Cd8Al (I4/mmm)

Cd8Al was derived from Ag8Al (I4/mmm) by replacing Ag by Cd.

How was it computed?
We optimised the atoms and lattice with plane-wave r2SCAN in our DFT code, keeping the symmetry. For comparison we relaxed it with the hybrid HSE06 (our DFT code), PBEsol (our DFT code) and the machine-learned potential SevenNet-l3i5.

Computing times, on virtual CPUs of a shared AMD EPYC server
Method | k-points | One run
r2SCAN (our DFT code) | 8×8×8 | 85 s on 1 CPU
r2SCAN (VASP) | 8×8×8 | not given
PBEsol (our DFT code) | 8×8×8 | 57 s on 1 CPU
r2SCAN+rVV10 (our DFT code) | 8×8×8 | 40 s on 1 CPU
r2SCAN-L (VASP) | 8×8×8 | not given
HSE06 (our DFT code) | 8×8×8 | 40 s on 16 CPUs
HSE03 (our DFT code) | 8×8×8 | 38 s on 16 CPUs
SevenNet-l3i5 | n/a | under 1 s on 1 CPU
One run is the wall time to compute the 9-atom cell from scratch, at fixed geometry with those k-points, plus any analysis of its bands, orbitals and charges, which differs between methods.

A machine-learned potential finds that this structure, once disturbed, distorts and gains at least 10 meV per atom. HSE06 tends to make a metal's bands too wide and its moments too large, so a GGA is often nearer to measurement. The density of states is a broadened average over interpolated bands, and can be 20% or more from the value at the Fermi level itself.

What does the calculation predict?
Property | r2SCAN | HSE06 | PBEsol | SevenNet-l3i5
Formation energy (eV/atom) | 0.071 | 0.047 | 0.052 | 0.050
Volume per atom (Å³) | 21.23 | 21.79 | 20.57 | 22.18
Bulk modulus (GPa) | n/a | n/a | 61 | n/a
Density of states at E_F (states/eV per atom) | 0.31 | 0.30 | 0.33 | n/a
Highest phonon at Γ (cm⁻¹) | 152 | n/a | 160 | 118

It has no band gap in r2SCAN, and the states at the Fermi level are mainly Cd p and Cd s. It has none in HSE06 or HSE03 either.

What is known of its stability?
At 0 K, r2SCAN finds no imaginary vibration at the zone centre, though SevenNet-l3i5 finds almost no stiffness against one strain. In r2SCAN it is unstable against its elements.

Where are the atoms?
{"space_group": "I4/mmm (No. 139)", "abc_angstrom": [9.337, 9.337, 4.383], "angles": [90, 90, 90], "sites": [["Al", "2a", 0, 0, 0], ["Cd", "8h", 0.3358, 0.3358, 0], ["Cd", "8i", 0, 0.3304, 0]]}